Crystal record: YGaO2S (P4mm)

This crystal was derived from YAlO2S (P4mm) by replacing Al by Ga.

Method
We optimised the atoms and lattice with plane-wave r2SCAN in VASP, keeping the symmetry. We then ran the hybrid HSE06 (VASP) on the result.

Computing times, on virtual CPUs of a shared Intel Xeon server
Method | k-points | One run
r2SCAN (VASP) | 8×8×5 | not given
rSCAN (GPAW) | 8×8×5 | 2.7 min on 2 CPUs
LMBJ (VASP) | 8×8×5 | not given
HSE06 (VASP) | 4×4×3 | not given
DSH (VASP) | 4×4×3 | not given
HSE06+BSE (VASP) | 9×9×6 | not given
One run is the wall time to compute the 5-atom cell from scratch, at fixed geometry with those k-points, plus any analysis of its bands, orbitals and charges, which differs between methods. One run of DSH (VASP) leaves out the run for its permittivity. The time of a method with +BSE in its name includes its semilocal bands and screening, but not the run whose gap it borrows.

The formation energy's elemental references include the S8 molecule. A mobility here is the drift mobility that phonons alone allow, with no impurities, defects or alloy disorder; a Hall mobility can be 0.6 to 2 times that. It is from the Boltzmann equation at the r2SCAN geometry, with bands fitted to a separate HSE06 run and spin–orbit coupling added. The phonons and couplings are PBEsol's, as the program for them takes no meta-GGA. The phonons are adjusted to match the speeds of sound and zone-centre vibrations of r2SCAN (VASP), and PBEsol's permittivity is lowered by a rule tuned to measured ones. In tests with r2SCAN the mobility was 0.7 to 1.2 times the highest measured one for the purest crystals (Si, Ge, GaAs and InP). Across 33 crystals this ratio was typically 1.3, as it was with PBEsol, and between 0.8 and 5 in four cases out of five. A change of under about 10% can be numerical.

Structure
The crystal is tetragonal (P4mm). Its primitive cell in fractional coordinates:
a, b, c = 3.729, 3.729, 5.56 Å; α, β, γ = 90°, 90°, 90°
O 0.5 0 0.2411
O 0 0.5 0.2411
Ga 0.5 0.5 0.3638
S 0.5 0.5 0.7679
Y 0 0 0.0104

Properties
Property | r2SCAN | HSE06
Band gap (eV) | 2.54 | 3.29
Formation energy (eV/atom) | −2.595 | n/a
Volume per atom (Å³) | 15.46 | n/a
Electron mobility at 300 K (mean over directions), in cm²/(V s) | 218 | n/a

In r2SCAN the gap is direct; the valence edge is mainly S p and O p; the conduction edge is mainly Ga s. Local-orbital LDA in the program PySCF disagrees on the band gap, giving 1.66 eV. Excitons were added by the Bethe-Salpeter equation (HSE06+BSE, in VASP), on r2SCAN bands moved rigidly to the gap of HSE06. The equation's k-mesh and limited bands can put its refractive index 5% off, or 10% near the absorption edge. HSE06's gap is often 1 to 3 eV too narrow in a wide-gap crystal, and about 1 eV in a thin film, which puts the excitons too low by as much, and an index up to 15% too high. In HSE06+BSE, the mean refractive index at 589 nm is 2.29.

Stability
At 0 K, r2SCAN finds no imaginary vibration at the zone centre.